Relaxed structures: PtAu3

In PtAu3, every Au atom was replaced by Zn or Pd. Each began in the structure of PtAu3, and the atoms and the lattice relaxed within its symmetry.

PtAu3 (P-6m2), relaxed in r2SCAN (our DFT code):
{"group": "P-6m2", "cell": {"a": 2.847, "c": 9.649}, "sites": [["Au", "1b", 0, 0, 0.5], ["Au", "2h", "1/3", "2/3", 0.2463], ["Pt", "1a", 0, 0, 0]]}

PtAu3 (P-6m2), relaxed in optPBE-vdW (VASP):
{"group": "P-6m2", "cell": {"a": 2.887, "c": 9.761}, "sites": [["Au", "1b", 0, 0, 0.5], ["Au", "2h", "1/3", "2/3", 0.2462], ["Pt", "1a", 0, 0, 0]]}

PtAu3 (P-6m2), relaxed in optB88-vdW (VASP):
{"group": "P-6m2", "cell": {"a": 2.874, "c": 9.724}, "sites": [["Au", "1b", 0, 0, 0.5], ["Au", "2h", "1/3", "2/3", 0.2464], ["Pt", "1a", 0, 0, 0]]}

PtZn3 (P-6m2), relaxed in PBEsol (our DFT code):
{"group": "P-6m2", "cell": {"a": 2.803, "c": 8.384}, "sites": [["Pt", "1a", 0, 0, 0], ["Zn", "1b", 0, 0, 0.5], ["Zn", "2h", "1/3", "2/3", 0.2484]]}

PtZn3 (P-6m2), relaxed in optPBE-vdW (VASP):
{"group": "P-6m2", "cell": {"a": 2.891, "c": 8.508}, "sites": [["Pt", "1a", 0, 0, 0], ["Zn", "1b", 0, 0, 0.5], ["Zn", "2h", "1/3", "2/3", 0.246]]}

PtZn3 (P-6m2), relaxed in optB88-vdW (VASP):
{"group": "P-6m2", "cell": {"a": 2.882, "c": 8.439}, "sites": [["Pt", "1a", 0, 0, 0], ["Zn", "1b", 0, 0, 0.5], ["Zn", "2h", "1/3", "2/3", 0.2467]]}

PtPd3 (P-6m2), relaxed in r2SCAN (our DFT code):
{"group": "P-6m2", "cell": {"a": 2.739, "c": 9.283}, "sites": [["Pd", "1b", 0, 0, 0.5], ["Pd", "2h", "1/3", "2/3", 0.2512], ["Pt", "1a", 0, 0, 0]]}

PtPd3 (P-6m2), relaxed in PBEsol (our DFT code):
{"group": "P-6m2", "cell": {"a": 2.723, "c": 9.174}, "sites": [["Pd", "1b", 0, 0, 0.5], ["Pd", "2h", "1/3", "2/3", 0.2512], ["Pt", "1a", 0, 0, 0]]}

PtPd3 (P-6m2), relaxed in optB88-vdW (VASP):
{"group": "P-6m2", "cell": {"a": 2.765, "c": 9.328}, "sites": [["Pd", "1b", 0, 0, 0.5], ["Pd", "2h", "1/3", "2/3", 0.2515], ["Pt", "1a", 0, 0, 0]]}

PtPd3 (P-6m2), held on the lattice of PtAu3, relaxed in r2SCAN (our DFT code):
{"group": "P-6m2", "cell": {"a": 2.847, "c": 9.648}, "sites": [["Pd", "1b", 0, 0, 0.5], ["Pd", "2h", "1/3", "2/3", 0.2488], ["Pt", "1a", 0, 0, 0]]}

PtPd3 (P-6m2), held on the lattice of PtAu3, relaxed in PBEsol (our DFT code):
{"group": "P-6m2", "cell": {"a": 2.823, "c": 9.551}, "sites": [["Pd", "1b", 0, 0, 0.5], ["Pd", "2h", "1/3", "2/3", 0.2491], ["Pt", "1a", 0, 0, 0]]}

PtPd3 (P-6m2), held on the lattice of PtAu3, relaxed in optB88-vdW (VASP):
{"group": "P-6m2", "cell": {"a": 2.874, "c": 9.723}, "sites": [["Pd", "1b", 0, 0, 0.5], ["Pd", "2h", "1/3", "2/3", 0.2492], ["Pt", "1a", 0, 0, 0]]}
